Relaxed structures from a DFT study of interstitial Fe in AlF3 (R-3c)

They can include metastable forms and reference structures, such as a clean host or a free molecule. Learned potentials proposed many of the starting structures, and made any amorphous part.

A periodic cell (16 Al, 48 F and 1 Fe atoms, charge -2, net moment 4 μB), relaxed in HSE06:
65
Lattice="-4.884 -8.4593 0 -9.768 0 0 -4.884 -2.8198 -8.323" pbc="T T T"
Al -14.675 -11.172 -8.261
F -9.393 -9.784 -7.359
F -13.608 -3.743 -7.376
F -16.086 -8.038 -7.3
F -11.206 -8.044 -7.295
F -13.683 -7.377 -7.306
F -8.745 -7.331 -7.349
F -11.831 -5.641 -7.319
F -6.895 -5.568 -7.304
F -8.747 -3.802 -7.295
F -11.204 -3.197 -7.344
F -6.298 -3.121 -7.209
F -14.381 -9.92 -6.981
Al -9.781 -8.397 -6.313
Al -12.157 -4.217 -6.282
Al -14.661 -8.37 -6.216
Al -7.369 -4.189 -6.222
F -8.316 -8.791 -5.357
F -13.316 -5.207 -5.387
F -8.337 -5.297 -5.263
F -12.62 -2.749 -5.322
F -15.661 -9.452 -5.207
F -10.788 -9.462 -5.228
F -13.189 -8.676 -5.203
F -15.066 -6.956 -5.218
F -10.112 -7.036 -5.215
F -10.876 -4.542 -5.214
F -5.936 -4.495 -5.169
F -7.753 -2.744 -5.184
Al -17.083 -9.85 -4.26
Al -12.215 -9.781 -4.17
Al -14.559 -5.515 -4.217
Al -9.355 -6.247 -3.782
F -6.81 -8.355 -3.413
F -13.389 -6.544 -3.323
F -3.889 -1.785 -3.335
F -4.353 -4.088 -3.2
F -11.208 -2.391 -3.153
F -8.79 -1.524 -3.154
F -11.795 -8.41 -3.097
F -9.227 -3.915 -3.141
F -6.315 -2.396 -3.125
F -9.287 -7.919 -3.033
F -10.97 -6.007 -3.002
F -5.941 -5.875 -3.032
Fe -7.673 -5.167 -2.364
Al -12.192 -6.969 -2.096
Al -9.76 -2.653 -2.099
Al -4.802 -2.682 -2.113
Al -7.654 -7.623 -2.039
F -2.83 -0.746 -1.366
F -13.393 -7.938 -1.18
F -12.613 -5.522 -1.11
F -10.739 -3.785 -1.053
F -3.392 -3.115 -1.099
F -10.221 -1.305 -1.057
F -5.226 -1.228 -1.118
F -6.075 -7.379 -1.01
F -5.749 -3.66 -1.008
F -8.352 -2.789 -0.996
F -11.003 -7.36 -0.863
F -8.653 -7.224 -0.653
Al -7.375 -4.184 -0.119
Al -4.963 -8.372 -0.039
Al -2.411 -4.142 -0.039

A periodic cell (16 Al, 48 F and 1 Fe atoms, charge -3, net moment 3 μB), relaxed in HSE06:
65
Lattice="-4.884 -8.4593 0 -9.768 0 0 -4.884 -2.8198 -8.323" pbc="T T T"
F -10.929 -7.901 -7.422
F -13.57 -7.576 -7.358
F -6.869 -5.556 -7.377
F -12.305 -9.804 -7.254
F -16.064 -7.99 -7.325
F -8.628 -7.32 -7.286
F -11.74 -5.55 -7.322
F -13.609 -3.802 -7.274
F -8.774 -3.829 -7.253
F -6.189 -3.257 -7.347
F -11.265 -3.134 -7.349
F -14.591 -9.9 -7.243
F -9.254 -9.825 -7.187
Al -14.662 -8.409 -6.281
Al -9.714 -8.344 -6.267
Al -12.137 -4.286 -6.31
Al -7.268 -4.149 -6.308
F -8.297 -8.761 -5.268
F -14.999 -6.949 -5.316
F -10.115 -6.933 -5.285
F -8.251 -5.223 -5.349
F -5.787 -4.474 -5.329
F -15.678 -9.369 -5.151
F -10.778 -9.365 -5.223
F -13.272 -8.742 -5.209
F -13.147 -5.294 -5.236
F -10.712 -4.555 -5.239
F -12.5 -2.789 -5.22
F -7.671 -2.786 -5.194
Al -12.207 -9.772 -4.228
Al -7.349 -9.793 -4.18
Al -14.581 -5.552 -4.238
Al -9.618 -5.595 -4.125
F -6.207 -5.811 -3.328
F -4.31 -4.13 -3.284
F -9.503 -3.893 -3.347
F -11.944 -8.377 -3.168
F -7.081 -8.329 -3.169
F -11.225 -5.897 -3.158
F -6.286 -2.355 -3.217
F -3.834 -1.836 -3.18
F -8.785 -1.588 -3.225
F -9.589 -8.116 -3.085
F -13.632 -6.621 -3.132
F -11.226 -2.257 -3.06
Al -8.324 -7.169 -2.452
Fe -7.79 -4.986 -2.249
Al -12.191 -6.969 -2.126
Al -4.892 -2.822 -2.143
Al -9.756 -2.637 -2.119
F -5.829 -3.98 -1.367
F -8.344 -3.108 -1.301
F -10.799 -7.361 -1.055
F -12.587 -5.563 -1.066
F -10.789 -3.764 -1.119
F -3.446 -3.103 -1.073
F -10.111 -1.266 -1.079
F -8.394 -8.272 -0.977
F -13.125 -8.033 -1.02
F -5.346 -1.454 -1.047
F -5.715 -7.224 -0.925
Al -7.412 -5.735 -0.056
Al -12.175 -4.137 -0.064
Al -14.58 -8.336 -0.003
Al -4.955 -0.046 -0.007

A periodic cell (16 Al, 48 F and 1 Fe atoms, charge -1, net moment 3 μB), relaxed in HSE06:
65
Lattice="-4.884 -8.4593 0 -9.768 0 0 -4.884 -2.8198 -8.323" pbc="T T T"
Al -14.653 -11.265 -8.293
Al -17.052 -7.017 -8.321
Al -12.169 -7.02 -8.246
F -9.515 -9.68 -7.466
F -11.95 -5.434 -7.504
F -14.22 -9.819 -7.298
F -16.023 -8.07 -7.305
F -6.843 -5.588 -7.33
F -8.744 -3.837 -7.25
F -6.322 -3.095 -7.314
F -8.658 -7.364 -7.234
F -13.639 -7.272 -7.23
F -11.17 -3.084 -7.236
F -11.149 -7.792 -7.063
F -13.632 -3.574 -7.092
Al -12.192 -4.192 -6.256
Al -7.261 -4.173 -6.277
Al -14.616 -8.417 -6.248
Al -9.725 -8.438 -6.244
F -8.309 -9.081 -5.401
F -10.742 -4.771 -5.391
F -10.79 -9.501 -5.258
F -13.181 -5.311 -5.264
F -8.273 -5.217 -5.279
F -5.798 -4.509 -5.287
F -15.614 -9.511 -5.224
F -13.205 -8.81 -5.235
F -9.973 -7.079 -5.161
F -15.036 -7.033 -5.201
F -7.686 -2.796 -5.169
F -12.362 -2.951 -5.013
Al -17.042 -9.867 -4.19
Al -12.167 -9.824 -4.166
Al -14.587 -5.595 -4.188
Al -9.741 -5.649 -4.154
F -7.105 -8.315 -3.394
F -9.591 -3.932 -3.373
F -11.25 -5.947 -3.168
F -6.173 -5.814 -3.194
F -11.964 -8.407 -3.145
F -9.666 -8.377 -3.126
F -13.614 -6.639 -3.11
F -4.383 -4.186 -3.137
F -6.239 -2.416 -3.13
F -3.703 -1.925 -3.099
F -8.667 -1.725 -3.065
F -11.12 -2.1 -2.937
Al -8.409 -7.425 -2.592
Fe -7.952 -5.233 -2.602
Al -12.21 -7.013 -2.078
Al -4.839 -2.806 -2.072
Al -9.757 -2.724 -2.061
F -5.794 -7.659 -1.27
F -8.313 -3.411 -1.229
F -10.789 -3.86 -1.114
F -5.882 -3.862 -1.052
F -8.348 -8.185 -0.99
F -13.109 -8.084 -0.963
F -10.763 -7.356 -1.023
F -12.593 -5.601 -1.027
F -3.461 -3.156 -0.977
F -5.299 -1.431 -0.983
F -9.901 -1.556 -0.779
F -7.54 -5.709 -0.662
Al -4.892 -8.371 -0.059

A periodic cell (16 Al and 48 F atoms), relaxed in HSE06:
64
Lattice="-4.884 -8.4593 0 -9.768 0 0 -4.884 -2.8198 -8.323" pbc="T T T"
Al -14.783 -11.251 -8.288
Al -19.453 -11.18 -8.292
Al -17.046 -7.174 -8.287
Al -7.335 -4.228 -8.17
F -6.799 -5.686 -7.389
F -8.86 -3.957 -7.385
F -6.331 -3.044 -7.393
F -14.223 -9.877 -7.321
F -9.292 -9.807 -7.284
F -16.061 -8.199 -7.276
F -11.171 -8.093 -7.309
F -13.642 -7.419 -7.316
F -8.749 -7.379 -7.324
F -11.821 -5.618 -7.316
F -13.655 -3.884 -7.318
F -11.285 -3.133 -7.283
Al -14.616 -8.448 -6.202
Al -9.793 -8.436 -6.204
Al -12.216 -4.26 -6.203
F -10.798 -9.553 -5.236
F -15.65 -9.532 -5.206
F -8.328 -8.787 -5.217
F -13.215 -8.686 -5.171
F -10.275 -7.103 -5.165
F -15.082 -7.014 -5.238
F -13.125 -5.35 -5.167
F -10.743 -4.578 -5.243
F -12.644 -2.822 -5.208
F -8.294 -5.594 -5.127
F -5.655 -4.382 -5.131
F -8.023 -2.699 -5.131
Al -17.093 -9.869 -4.2
Al -9.682 -5.669 -4.214
Al -4.895 -5.545 -4.215
Al -7.396 -1.463 -4.215
F -11.807 -8.487 -3.141
F -6.879 -8.467 -3.139
F -13.661 -6.675 -3.14
F -11.165 -5.977 -3.143
F -6.293 -5.932 -3.126
F -9.326 -4.263 -3.128
F -11.233 -2.494 -3.129
F -6.362 -2.477 -3.124
F -3.882 -1.708 -3.14
F -8.799 -6.809 -2.95
F -4.348 -4.205 -2.952
F -8.83 -1.655 -2.954
Al -12.21 -7.045 -2.185
Al -7.248 -7.019 -2.15
Al -9.785 -2.893 -2.148
Al -4.943 -2.758 -2.148
F -13.203 -8.132 -1.068
F -10.771 -7.36 -1.067
F -5.808 -7.388 -1.111
F -12.654 -5.64 -1.069
F -10.822 -3.96 -1.104
F -5.354 -1.329 -1.106
F -7.681 -5.694 -1.013
F -5.873 -3.8 -1.012
F -8.415 -3.182 -1.018
F -8.104 -8.408 -0.928
F -3.317 -2.797 -0.927
F -10.548 -1.465 -0.929
Al -7.326 -4.226 -0.004

A periodic cell (16 Al, 48 F and 1 Fe atoms, net moment 2 μB), relaxed in DD-RSH-CAM:
65
Lattice="-4.884 -8.4593 0 -9.768 0 0 -4.884 -2.8198 -8.323" pbc="T T T"
Al -12.229 -7.055 -8.295
F -14.342 -9.858 -7.283
F -9.491 -9.835 -7.329
F -16.004 -8.001 -7.301
F -11.121 -7.975 -7.292
F -8.678 -7.493 -7.275
F -11.904 -5.606 -7.343
F -7.011 -5.642 -7.292
F -8.665 -3.779 -7.319
F -13.514 -3.696 -7.321
F -13.574 -7.453 -7.216
F -11.075 -3.266 -7.235
F -6.195 -3.291 -7.232
Al -9.771 -8.457 -6.264
Al -7.327 -4.229 -6.29
Al -14.657 -8.457 -6.243
Al -12.173 -4.217 -6.248
F -10.11 -7.048 -5.274
F -13.321 -5.176 -5.31
F -8.465 -5.161 -5.285
F -15.737 -9.419 -5.228
F -10.856 -9.42 -5.23
F -13.298 -8.905 -5.182
F -8.418 -8.932 -5.236
F -14.952 -7.051 -5.196
F -10.877 -4.758 -5.171
F -12.485 -2.829 -5.174
F -7.624 -2.812 -5.22
F -6.026 -4.714 -5.112
Al -12.205 -9.841 -4.173
Al -7.337 -9.84 -4.173
Al -14.543 -5.665 -4.176
Al -9.752 -5.779 -4.096
Fe -7.438 -4.67 -3.307
F -7.016 -8.415 -3.184
F -13.421 -6.612 -3.236
F -9.559 -4.153 -3.167
F -4.498 -4.196 -3.171
F -6.249 -2.415 -3.169
F -11.857 -8.477 -3.111
F -9.105 -7.158 -3.108
F -11.151 -6.019 -3.051
F -11.147 -2.294 -3.1
F -8.668 -1.86 -3.102
F -3.813 -1.827 -3.107
F -5.939 -6.127 -2.964
Al -12.181 -7.053 -2.072
Al -7.484 -7.036 -2.148
Al -9.809 -2.78 -2.069
Al -4.866 -2.816 -2.091
F -13.332 -7.987 -1.113
F -10.88 -3.765 -1.061
F -6.014 -3.816 -1.131
F -8.441 -3.321 -1.053
F -8.406 -8.066 -1.015
F -6.054 -7.56 -1.03
F -10.873 -7.516 -0.99
F -12.526 -5.65 -1.026
F -3.546 -3.281 -1.022
F -10.054 -1.418 -1.006
F -5.213 -1.435 -1.037
F -7.681 -5.712 -0.864
Al -4.901 -8.424 -0.03
Al -12.214 -4.241 -0.002
Al -4.878 -0.003 0

A periodic cell (16 Al, 48 F and 1 Fe atoms, charge -3, net moment 3 μB), relaxed in DD-RSH-CAM:
65
Lattice="-4.884 -8.4593 0 -9.768 0 0 -4.884 -2.8198 -8.323" pbc="T T T"
Al -19.453 -11.171 -8.314
F -10.917 -7.936 -7.437
F -7.049 -5.552 -7.369
F -6.161 -3.345 -7.384
F -14.634 -9.865 -7.277
F -15.965 -7.854 -7.341
F -13.488 -7.672 -7.307
F -8.577 -7.478 -7.31
F -11.825 -5.551 -7.261
F -13.552 -3.721 -7.26
F -11.201 -3.195 -7.329
F -12.298 -9.859 -7.242
F -8.739 -3.718 -7.238
F -9.359 -9.86 -7.149
Al -14.654 -8.41 -6.281
Al -9.724 -8.359 -6.272
Al -12.133 -4.259 -6.285
Al -7.271 -4.126 -6.318
F -5.829 -4.581 -5.383
F -14.848 -6.956 -5.309
F -9.999 -6.916 -5.336
F -8.314 -5.082 -5.331
F -15.764 -9.259 -5.202
F -10.853 -9.238 -5.225
F -13.349 -8.882 -5.196
F -8.383 -8.853 -5.245
F -13.179 -5.168 -5.208
F -10.747 -4.605 -5.238
F -12.414 -2.766 -5.204
F -7.519 -2.78 -5.187
Al -12.191 -9.764 -4.225
Al -7.347 -9.773 -4.181
Al -9.624 -5.576 -4.15
Al -14.581 -5.537 -4.249
F -6.179 -5.868 -3.368
F -4.437 -4.086 -3.322
F -9.636 -3.947 -3.296
F -12.049 -8.365 -3.169
F -7.159 -8.318 -3.196
F -11.184 -5.991 -3.184
F -6.195 -2.219 -3.225
F -8.687 -1.738 -3.225
F -9.625 -8.175 -3.072
F -13.581 -6.498 -3.113
F -11.126 -2.116 -3.098
F -3.734 -1.88 -3.121
Al -8.382 -7.202 -2.477
Fe -7.714 -5.009 -2.227
Al -4.892 -2.794 -2.152
Al -12.181 -6.966 -2.13
Al -9.756 -2.648 -2.129
F -5.925 -3.885 -1.444
F -8.427 -3.217 -1.297
F -10.833 -7.452 -1.069
F -12.435 -5.555 -1.076
F -10.875 -3.614 -1.112
F -3.532 -3.232 -1.072
F -9.961 -1.258 -1.095
F -8.449 -8.229 -0.988
F -13.16 -7.917 -0.999
F -5.262 -1.471 -1.007
F -5.749 -7.298 -0.89
Al -2.415 -4.135 -0.063
Al -7.399 -5.796 -0.017
Al -4.952 -0.036 -0.001

A periodic cell (16 Al, 48 F and 1 Fe atoms, charge -2, net moment 2 μB), relaxed in DD-RSH-CAM:
65
Lattice="-4.884 -8.4593 0 -9.768 0 0 -4.884 -2.8198 -8.323" pbc="T T T"
Al -9.802 -2.868 -8.319
Al -12.245 -7.471 -8.138
F -12.207 -9.157 -7.79
F -12.184 -5.64 -7.571
F -8.61 -7.51 -7.392
F -11.251 -3.281 -7.447
F -6.314 -3.252 -7.37
F -14.525 -9.903 -7.265
F -9.603 -9.755 -7.348
F -16.06 -7.991 -7.293
F -7.038 -5.595 -7.336
F -13.65 -3.659 -7.291
F -13.76 -7.391 -7.245
F -8.776 -3.795 -7.204
F -10.919 -7.471 -7.03
Al -12.215 -4.319 -6.387
Al -14.703 -8.464 -6.253
Al -9.686 -8.362 -6.252
Al -7.332 -4.205 -6.245
F -10.884 -4.767 -5.502
F -8.316 -8.973 -5.361
F -13.257 -8.829 -5.301
F -13.291 -5.263 -5.346
F -5.845 -4.597 -5.336
F -7.545 -2.728 -5.263
F -15.708 -9.44 -5.185
F -10.811 -9.261 -5.196
F -14.994 -7.071 -5.192
F -9.678 -6.963 -5.206
F -12.483 -2.855 -5.246
F -8.196 -5.134 -5.117
Al -14.598 -5.599 -4.259
Al -12.215 -9.784 -4.23
Al -2.479 -1.43 -4.222
Al -9.4 -6.257 -3.659
F -4.485 -4.143 -3.286
F -9.595 -4.014 -3.252
F -8.827 -1.67 -3.338
F -7.041 -8.43 -3.205
F -13.488 -6.516 -3.186
F -6.106 -5.981 -3.218
F -6.291 -2.327 -3.172
F -3.858 -1.844 -3.213
F -11.987 -8.433 -3.126
F -9.417 -7.88 -3.098
F -11.069 -6.085 -3.119
F -11.266 -2.299 -3.081
Fe -7.895 -4.832 -2.287
Al -9.815 -2.666 -2.201
Al -12.181 -7.013 -2.104
Al -4.876 -2.825 -2.148
Al -7.462 -7.148 -2.012
F -8.348 -3.018 -1.429
F -5.939 -7.5 -1.177
F -5.833 -3.89 -1.207
F -12.416 -5.573 -1.109
F -3.443 -3.228 -1.139
F -5.177 -1.457 -1.061
F -10.076 -1.31 -1.103
F -13.302 -7.892 -1.039
F -10.85 -7.508 -1.047
F -10.771 -3.684 -1.036
F -8.344 -8.189 -0.907
Al -12.155 -4.165 -0.065
Al -4.939 -8.381 -0.033

A periodic cell (16 Al, 48 F and 1 Fe atoms, charge -1, net moment 3 μB), relaxed in DD-RSH-CAM:
65
Lattice="-4.884 -8.4593 0 -9.768 0 0 -4.884 -2.8198 -8.323" pbc="T T T"
Al -14.65 -11.258 -8.291
Al -12.165 -7.016 -8.252
F -12.061 -5.443 -7.484
F -9.611 -9.696 -7.445
F -14.338 -9.808 -7.305
F -15.94 -7.934 -7.319
F -6.985 -5.575 -7.338
F -6.233 -3.201 -7.289
F -8.58 -7.486 -7.23
F -13.541 -7.384 -7.194
F -8.676 -3.714 -7.247
F -11.111 -3.195 -7.237
F -11.046 -7.668 -7.102
F -13.563 -3.499 -7.101
Al -9.726 -8.438 -6.252
Al -12.194 -4.191 -6.253
Al -7.261 -4.167 -6.275
Al -14.614 -8.414 -6.248
F -8.403 -9.179 -5.363
F -10.805 -4.858 -5.373
F -15.715 -9.395 -5.265
F -10.874 -9.368 -5.275
F -8.35 -5.097 -5.276
F -5.862 -4.622 -5.288
F -13.293 -8.936 -5.21
F -9.847 -7.078 -5.167
F -14.898 -7.03 -5.204
F -13.231 -5.197 -5.241
F -7.557 -2.798 -5.163
F -12.259 -2.937 -5.024
Al -17.045 -9.868 -4.192
Al -12.163 -9.818 -4.164
Al -14.595 -5.595 -4.183
Al -9.74 -5.635 -4.162
F -7.212 -8.335 -3.397
F -9.692 -3.984 -3.322
F -11.194 -6.045 -3.174
F -6.139 -5.947 -3.219
F -4.522 -4.157 -3.16
F -12.063 -8.407 -3.146
F -9.704 -8.416 -3.104
F -13.551 -6.521 -3.097
F -6.163 -2.293 -3.146
F -3.628 -1.981 -3.064
F -8.582 -1.868 -3.062
F -11.023 -2.007 -2.991
Al -8.476 -7.436 -2.615
Fe -7.877 -5.215 -2.618
Al -12.203 -7.015 -2.081
Al -4.839 -2.785 -2.08
Al -9.754 -2.73 -2.065
F -5.849 -7.776 -1.223
F -8.406 -3.522 -1.198
F -10.874 -3.723 -1.117
F -5.979 -3.731 -1.093
F -8.415 -8.076 -0.999
F -13.168 -7.986 -0.974
F -10.819 -7.459 -1.026
F -12.458 -5.608 -1.022
F -3.545 -3.283 -0.983
F -5.175 -1.432 -0.964
F -9.771 -1.547 -0.804
F -7.424 -5.682 -0.674
Al -4.876 -8.385 -0.045
Al -12.174 -4.194 -0.003
